ScHfBi (P4/nmm)

This crystal was derived from ScHfSb (P4/nmm) by replacing Sb by Bi.

We optimised the atoms and lattice with plane-wave r2SCAN in VASP, keeping the symmetry. We then ran the hybrid HSE06 (VASP) on the result. For comparison we relaxed it with PBEsol (VASP) and the machine-learned potential PET-OMAD-S.

Computing times, on virtual CPUs of a shared Intel Xeon server
Method | k-points | One run
r2SCAN (VASP) | 8×8×5 | 4.3 min on 1 CPU
PBEsol (VASP) | 8×8×5 | 1.9 min on 1 CPU
revTPSS (VASP) | 8×8×5 | 3 min on 2 CPUs
HSE06 (VASP) | 8×8×4 | 8.5 min on 16 CPUs
HSEsol (VASP) | 8×8×4 | 8.8 min on 16 CPUs
PET-OMAD-S | n/a | under 1 s on 1 CPU
One run is the wall time to compute the 6-atom cell from scratch, at fixed geometry with those k-points, plus any analysis of its bands, orbitals and charges, which differs between methods. HSE06 (VASP) takes its exact exchange from every second k-point along each axis. HSEsol (VASP) takes its exact exchange from every second k-point along each axis.

HSE06 tends to make a metal's bands too wide and its moments too large, so a GGA is often nearer to measurement. The density of states is a broadened average over interpolated bands, and can be 20% or more from the value at the Fermi level itself.

The crystal is tetragonal, P4/nmm (No. 129, origin choice 1), with a = 4.290 Å, c = 7.851 Å. Its sites are Sc 2c (1/2, 0, 0.327); Bi 2c (0, 1/2, 0.288); Hf 2a (0, 0, 0).

Formation energy (eV/atom): r2SCAN gives −0.488, PBEsol gives −0.462, PET-OMAD-S gives −0.476
Volume per atom (Å³): r2SCAN gives 24.09, PBEsol gives 23.34, PET-OMAD-S gives 23.40
Bulk modulus (GPa): r2SCAN gives 82, PBEsol gives 85, PET-OMAD-S gives 79
Density of states at E_F (states/eV per atom): r2SCAN gives 0.78, HSE06 gives 0.57, PBEsol gives 0.84
Shear modulus (GPa): r2SCAN gives 33, PBEsol gives 30, PET-OMAD-S gives 32
Debye temperature from elasticity (K): r2SCAN gives 211, PBEsol gives 199, PET-OMAD-S gives 207
Highest phonon at Γ (cm⁻¹): PBEsol gives 209, PET-OMAD-S gives 200

It has no band gap in r2SCAN, and the states at the Fermi level are mainly Sc d and Hf d. It has none in HSE06 or HSEsol either. mBEEF in the program VASP has no result, as its relaxation didn't settle in 14 steps.

At 0 K, PBEsol finds no imaginary vibration at the zone centre.